Y3Rh2ZnAu2 (Ama2)

Y3Rh2ZnAu2 was modelled from Y3Rh2Au3 (P-62m) by replacing 33.3% of the Au by Zn in an ordered pattern.

How was it computed?
The geometry is from r2SCAN (VASP, 450 eV cutoff) under symmetry constraints. Values from PBEsol (Quantum ESPRESSO) and the machine-learned potential PET-OMAD-S follow a separate relaxation.

Computing times, on virtual CPUs of a shared Intel Xeon server
Method | k-points | One run
r2SCAN (VASP) | 5×5×4 | not given
r2SCAN (GPAW) | 5×5×4 | 29 min on 8 CPUs
PBEsol (Quantum ESPRESSO) | 5×5×4 | not given
PET-OMAD-S | n/a | under 1 s on 1 CPU
One run is the wall time to compute the 16-atom cell from scratch, at fixed geometry with those k-points, plus any analysis of its bands, orbitals and charges, which differs between methods.

The density of states is a broadened average over interpolated bands, and can be 20% or more from the value at the Fermi level itself.

Where are the atoms?
The crystal is orthorhombic, Ama2 (No. 40), with a = 7.498 Å, b = 12.265 Å, c = 7.161 Å. Its sites are Y 8c (0.503, 0.2000, 0.204), 4a (0, 0, 0.585); Rh 4b (1/4, 0.3330, 0.029), 4b (1/4, 0.1816, 0.487); Zn 4b (1/4, 0.3906, 0.385); Au 4b (1/4, 0.1147, 0.877), 4b (3/4, 0.0015, 0.228).

What does the calculation predict?
Property | Method and value
Formation energy (eV/atom) | r2SCAN gives −0.825, PBEsol gives −0.745, PET-OMAD-S gives −0.758
Volume per atom (Å³) | r2SCAN gives 20.58, PBEsol gives 19.93, PET-OMAD-S gives 19.93
Bulk modulus (GPa) | PET-OMAD-S gives 102
Density of states within 0.4 eV of E_F (states/eV per atom) | r2SCAN gives 0.56, PBEsol gives 0.60

It has no band gap in r2SCAN.

What is known of its stability?
At 0 K, PET-OMAD-S finds no imaginary vibration at the zone centre. Its r2SCAN energy of mixing from Y3Rh2Au3 and Y3Rh2Zn3 in the P-62m structure is −20 meV/atom.